Relaxed structures: HfZrN2

In HfZrN2, one Hf atom in 8 was replaced by Ti or V. All runs used one cell of 32 atoms, in which the atoms and the lattice relaxed.

Ti substituting for Hf in HfZrN2 (P4/mmm), 1 in 8, relaxed in PBEsol (VASP):
{"group": "I4/mmm", "cell": {"a": 9.02, "c": 9.02}, "sites": [["Hf", "2b", 0, 0, 0.5], ["Hf", "4c", 0, 0.5, 0], ["Hf", "8h", 0.2481, 0.2481, 0], ["N", "4d", 0, 0.5, 0.25], ["N", "4e", 0, 0, 0.2492], ["N", "8f", 0.25, 0.25, 0.25], ["N", "8i", 0, 0.2491, 0], ["N", "8j", 0, 0.25, 0.5], ["Ti", "2a", 0, 0, 0], ["Zr", "16n", 0, 0.2482, 0.2484]]}

V substituting for Hf in HfZrN2 (P4/mmm), 1 in 8, relaxed in PBEsol (VASP):
{"group": "I4/mmm", "cell": {"a": 9.01, "c": 9.009}, "sites": [["Hf", "2b", 0, 0, 0.5], ["Hf", "4c", 0, 0.5, 0], ["Hf", "8h", 0.2476, 0.2476, 0], ["N", "4d", 0, 0.5, 0.25], ["N", "4e", 0, 0, 0.25], ["N", "8f", 0.25, 0.25, 0.25], ["N", "8i", 0, 0.2499, 0], ["N", "8j", 0, 0.25, 0.5], ["V", "2a", 0, 0, 0], ["Zr", "16n", 0, 0.2479, 0.2481]]}
